Relaxed structures: MoReS4

One point defect at a time was put into MoReS4: Re-on-Mo antisite; Mo-on-Re antisite. The perfect cell has 24 atoms. Its lattice was held, and the atoms relaxed.

A neutral Re-on-Mo antisite in MoReS4 (Pmma), 24-atom cell, relaxed in PBE+D3(BJ) (VASP):
{"group": "Amm2", "cell": {"a": 12.061, "b": 6.22, "c": 10.889}, "sites": [["Mo", "2a", 0, 0, 0.1582], ["Mo", "2a", 0, 0, 0.6581], ["Mo", "2b", 0.5, 0, 0.3442], ["Re", "2b", 0.5, 0, 0.8499], ["Re", "4d", 0, 0.2456, 0.9257], ["Re", "4e", 0.5, 0.2468, 0.0683], ["S", "4c", 0.1253, 0, 0.3339], ["S", "4c", 0.1275, 0, 0.8315], ["S", "4c", 0.3747, 0, 0.168], ["S", "4c", 0.3793, 0, 0.6708], ["S", "8f", 0.1355, 0.2499, 0.0838], ["S", "8f", 0.3609, 0.2495, 0.4145]]}

A neutral Mo-on-Re antisite in MoReS4 (Pmma), 24-atom cell, relaxed in PBE+D3(BJ) (VASP):
{"group": "Amm2", "cell": {"a": 12.061, "b": 6.22, "c": 10.889}, "sites": [["Mo", "2b", 0.5, 0, 0.3318], ["Mo", "4d", 0, 0.2455, 0.9075], ["Mo", "4e", 0.5, 0.2491, 0.0842], ["Re", "2a", 0, 0, 0.1739], ["Re", "2a", 0, 0, 0.6803], ["Re", "2b", 0.5, 0, 0.8312], ["S", "4c", 0.1344, 0, 0.3333], ["S", "4c", 0.1384, 0, 0.8347], ["S", "4c", 0.3681, 0, 0.1666], ["S", "4c", 0.3686, 0, 0.667], ["S", "8f", 0.1261, 0.2474, 0.5829], ["S", "8f", 0.3696, 0.2485, 0.9161]]}
